Tetragonal Na2Zn2CS from first principles

This crystal was derived from Na2Mn2CS (P4mm; itself made from NaMnP by substitution) by replacing Mn by Zn.

PBEsol: plane-wave DFT (VASP), gave the structure
SevenNet-l3i5: machine-learned potential, relaxed for itself
LAK: meta-GGA DFT (VASP), at the PBEsol geometry

Computing times, on virtual CPUs of a shared server
Method | k-points | One run
PBEsol (VASP) | 10×10×4 | 71 s on 1 CPU
LAK (VASP) | 10×10×4 | 7 min on 2 CPUs
SevenNet-l3i5 | n/a | under 1 s on 1 CPU
One run is the wall time to compute the 6-atom cell from scratch, at fixed geometry with those k-points, plus any analysis of its bands, orbitals and charges, which differs between methods.

The cell's proportions changed by 35% as it relaxed. A machine-learned potential finds that this structure, once disturbed, distorts and gains at least 24 meV per atom. The formation energy's elemental references include diamond-cubic C and the S8 molecule. In PBEsol, the valence edge lies off the points of symmetry and was only roughly located, which at times puts the hole mass 10% or more off.

Property | Method and value
Band gap (eV) | PBEsol gives 0.88, LAK gives 1.49
Formation energy (eV/atom) | PBEsol gives −0.048, SevenNet-l3i5 gives −0.065
Volume per atom (Å³) | PBEsol gives 16.41, SevenNet-l3i5 gives 17.73
Harmonic-mean electron mass (m_e) | PBEsol gives 0.156, LAK gives 0.199
Harmonic-mean hole mass (m_e) | PBEsol gives 0.86, LAK gives 0.90

In PBEsol the gap is indirect; the valence edge is mainly S p and C p.

At 0 K, SevenNet-l3i5 finds it unstable against strain.

data_Na2Zn2CS
_symmetry_space_group_name_H-M 'P4mm'
_symmetry_Int_Tables_number 99
_cell_length_a 3.791
_cell_length_b 3.791
_cell_length_c 6.85
_cell_angle_alpha 90
_cell_angle_beta 90
_cell_angle_gamma 90
loop_
_atom_site_label
_atom_site_fract_x
_atom_site_fract_y
_atom_site_fract_z
C1 0 0 0.1539
Na1 0.5 0.5 0.3583
Na2 0 0 0.6571
S1 0.5 0.5 0.7573
Zn1 0 0.5 0.0367